Tetragonal Au2CuIn from first principles

The starting structure is that of In (I4/mmm), with 1/2 of the In replaced by Au and 1/4 of the In replaced by Cu in one ordered arrangement.

PBE: plane-wave DFT (VASP), gave the structure
PET-MAD-S 1.6: machine-learned potential, relaxed for itself

Computing times, on virtual CPUs of a shared server
Method | k-points | One run
PBE (VASP) | 10×10×11 | 95 s on 1 CPU
MS2 (VASP) | 10×10×11 | 5.9 min on 2 CPUs
PET-MAD-S 1.6 | n/a | under 1 s on 1 CPU
One run is the wall time to compute the 4-atom cell from scratch, at fixed geometry with those k-points, plus any analysis of its bands, orbitals and charges, which differs between methods.

The density of states is a broadened average over interpolated bands, and can be 20% or more from the value at the Fermi level itself. The Fermi velocity is from interpolated bands, which at times puts it 10 to 20% too low. The k-mesh alone can make changes of about 3% in the density of states, so its trend here is hardly resolved.

The crystal is tetragonal (P4/mmm). Its primitive cell in fractional coordinates:
a, b, c = 4.22, 4.22, 3.94 Å; α, β, γ = 90°, 90°, 90°
Cu 0.5 0.5 0.5
In 0 0 0.5
Au 0 0.5 0
Au 0.5 0 0

Property | PBE | PET-MAD-S 1.6
Formation energy (eV/atom) | −0.080 | −0.075
Volume per atom (Å³) | 17.54 | 16.96
Density of states at E_F (states/eV per atom) | 0.30 | n/a
Highest phonon at Γ (cm⁻¹) | 147 | 154
Mean Fermi velocity (10⁵ m/s) | 11.5 | n/a

It has no band gap in PBE.

At 0 K, PBE finds no imaginary vibration at the zone centre, though PET-MAD-S 1.6 finds almost no stiffness against one strain.